Relaxed structures: Li2BiSbS4

Hydrostatic pressure was applied to Li2BiSbS4. The atoms and the lattice relaxed at each pressure.

Li2BiSbS4 (Pmma), unstable to distortion according to a learned potential, relaxed in LDA (SIESTA):
{"group": "Pmma", "cell": {"a": 5.514, "b": 5.319, "c": 11.054}, "sites": [["Bi", "2f", 0.25, 0.5, 0.1254], ["Li", "2e", 0.25, 0, 0.3769], ["Li", "2e", 0.25, 0, 0.8707], ["S", "2e", 0.25, 0, 0.1253], ["S", "2e", 0.25, 0, 0.6246], ["S", "2f", 0.25, 0.5, 0.3792], ["S", "2f", 0.25, 0.5, 0.87], ["Sb", "2f", 0.25, 0.5, 0.6236]]}

Li2BiSbS4 (Pmma), at 0.5 GPa, relaxed in r2SCAN (VASP):
{"group": "Pmma", "cell": {"a": 5.541, "b": 5.342, "c": 11.111}, "sites": [["Bi", "2f", 0.25, 0.5, 0.1247], ["Li", "2e", 0.25, 0, 0.3763], ["Li", "2e", 0.25, 0, 0.868], ["S", "2e", 0.25, 0, 0.1265], ["S", "2e", 0.25, 0, 0.6243], ["S", "2f", 0.25, 0.5, 0.3803], ["S", "2f", 0.25, 0.5, 0.8704], ["Sb", "2f", 0.25, 0.5, 0.6224]]}

Li2BiSbS4 (Pmma), at 0.5 GPa, relaxed in LDA (SIESTA):
{"group": "Pmma", "cell": {"a": 5.5, "b": 5.31, "c": 11.027}, "sites": [["Bi", "2f", 0.25, 0.5, 0.1253], ["Li", "2e", 0.25, 0, 0.3778], ["Li", "2e", 0.25, 0, 0.8713], ["S", "2e", 0.25, 0, 0.1252], ["S", "2e", 0.25, 0, 0.6246], ["S", "2f", 0.25, 0.5, 0.3792], ["S", "2f", 0.25, 0.5, 0.87], ["Sb", "2f", 0.25, 0.5, 0.6237]]}

Li2BiSbS4 (Pmma), at 1 GPa, relaxed in r2SCAN (VASP):
{"group": "Pmma", "cell": {"a": 5.525, "b": 5.332, "c": 11.076}, "sites": [["Bi", "2f", 0.25, 0.5, 0.1253], ["Li", "2e", 0.25, 0, 0.3786], ["Li", "2e", 0.25, 0, 0.8695], ["S", "2e", 0.25, 0, 0.1259], ["S", "2e", 0.25, 0, 0.6243], ["S", "2f", 0.25, 0.5, 0.3799], ["S", "2f", 0.25, 0.5, 0.8698], ["Sb", "2f", 0.25, 0.5, 0.6232]]}

Li2BiSbS4 (Pmma), at 1 GPa, relaxed in LDA (SIESTA):
{"group": "Pmma", "cell": {"a": 5.485, "b": 5.3, "c": 11.0}, "sites": [["Bi", "2f", 0.25, 0.5, 0.1247], ["Li", "2e", 0.25, 0, 0.3765], ["Li", "2e", 0.25, 0, 0.8694], ["S", "2e", 0.25, 0, 0.1255], ["S", "2e", 0.25, 0, 0.6244], ["S", "2f", 0.25, 0.5, 0.3793], ["S", "2f", 0.25, 0.5, 0.8701], ["Sb", "2f", 0.25, 0.5, 0.6232]]}

Li2BiSbS4 (Pmma), at 1.5 GPa, relaxed in r2SCAN (VASP) (doubtful):
{"group": "Pmma", "cell": {"a": 5.512, "b": 5.322, "c": 11.05}, "sites": [["Bi", "2f", 0.25, 0.5, 0.1252], ["Li", "2e", 0.25, 0, 0.3797], ["Li", "2e", 0.25, 0, 0.8679], ["S", "2e", 0.25, 0, 0.1261], ["S", "2e", 0.25, 0, 0.624], ["S", "2f", 0.25, 0.5, 0.3799], ["S", "2f", 0.25, 0.5, 0.8696], ["Sb", "2f", 0.25, 0.5, 0.6232]]}

Li2BiSbS4 (Pmma), at 1.5 GPa, relaxed in LDA (SIESTA):
{"group": "Pmma", "cell": {"a": 5.472, "b": 5.29, "c": 10.971}, "sites": [["Bi", "2f", 0.25, 0.5, 0.1252], ["Li", "2e", 0.25, 0, 0.3776], ["Li", "2e", 0.25, 0, 0.8715], ["S", "2e", 0.25, 0, 0.1252], ["S", "2e", 0.25, 0, 0.6246], ["S", "2f", 0.25, 0.5, 0.3791], ["S", "2f", 0.25, 0.5, 0.87], ["Sb", "2f", 0.25, 0.5, 0.6237]]}
